Triclinic TiSn2HfO8 from first principles

This crystal was derived from Sn3GeO8 (C2/m; itself made from SnO2 by substitution) by replacing 33.3% of the Sn by Ti in an ordered pattern, then replacing Ge by Hf.

Method
Structure relaxed by PBEsol in the program VASP. Also run on that structure: the hybrid HSE06 (VASP). Relaxed separately: local-orbital LDA+U (SIESTA; U = 3.5 eV on Ti 3d).

Computing times, on virtual CPUs of a shared server
Method | k-points | One run
PBEsol (VASP) | 5×5×6 | not given
LDA+U (SIESTA) | 5×5×6 | 2.8 min on 4 CPUs
MS2 (GPAW) | 5×5×6 | not given
HSE06 (VASP) | 3×3×3 | not given
One run is the wall time to compute the 12-atom cell from scratch, at fixed geometry with those k-points, plus any analysis of its bands, orbitals and charges, which differs between methods.

Structure
The crystal is triclinic (P-1). Its primitive cell in POSCAR format:
TiSn2HfO8
1.0
0.0003 -4.7186 -3.1534
0.0073 -4.7279 3.1673
-4.7416 -0.0148 -0.0052
O Hf Ti Sn
8 1 1 2
Direct
0.3479 0.8486 0.7925
0.6521 0.1514 0.2075
0.8328 0.8589 0.6878
0.6425 0.6659 0.3073
0.8539 0.3515 0.8113
0.1461 0.6485 0.1887
0.3575 0.3341 0.6927
0.1672 0.1411 0.3122
0 0 0
0.5 0 0.5
0 0.5 0.5
0.5 0.5 0

Hf has 6 O at 2.06 to 2.08 Å; Ti has 6 O at 1.96 to 1.99 Å; Sn has 6 O at 2.03 to 2.10 Å.

Properties
Property | PBEsol | HSE06 | LDA+U
Band gap (eV) | 2.03 | 3.76 | 2.25
Formation energy (eV/atom) | −2.540 | n/a | n/a
Volume per atom (Å³) | 11.80 | n/a | 11.69
Bulk modulus (GPa) | 208 | n/a | n/a
Harmonic-mean electron mass (m_e) | 0.996 | n/a | 0.662
Harmonic-mean hole mass (m_e) | 1.75 | n/a | 1.70

In PBEsol the gap is direct; the valence edge is mainly O p; the conduction edge is mainly Ti d.

Stability
At 0 K, PBEsol finds no imaginary vibration at the zone centre.